Relaxed structures: GeSb2Te4

In a sheet of GeSb2Te4, every Te atom was replaced by S or Se. Each began in the structure of GeSb2Te4, and the atoms and the in-plane lattice relaxed within its symmetry.

A sheet of GeSb2Te4, relaxed in LDA (GPAW):
7
Lattice="4.1463 0 0 -2.0732 3.5908 0 0 0 24.0239" pbc="T T F"
Te 0 0 6.58
Sb 2.073 1.197 8.29
Te 0 2.394 10.273
Sb 0 0 12.262
Te 2.073 1.197 14.007
Ge 0 2.394 16.013
Te 0 0 17.407

A sheet of GeSb2S4, relaxed in LDA (GPAW):
7
Lattice="3.7689 0 0 -1.8844 3.2639 0 0 0 22.7962" pbc="T T F"
S 0 0 6.534
Sb 1.884 1.088 7.985
S 0 2.176 9.804
Sb 0 0 11.618
S 1.884 1.088 13.134
Ge 0 2.176 15.09
S 0 0 16.244

A sheet of GeSb2Se4, relaxed in LDA (GPAW):
7
Lattice="3.9114 0 0 -1.9557 3.3873 0 0 0 23.306" pbc="T T F"
Se 0 0 6.55
Sb 1.956 1.129 8.108
Se 0 2.258 9.995
Sb 0 0 11.871
Se 1.956 1.129 13.482
Ge 0 2.258 15.479
Se 0 0 16.742
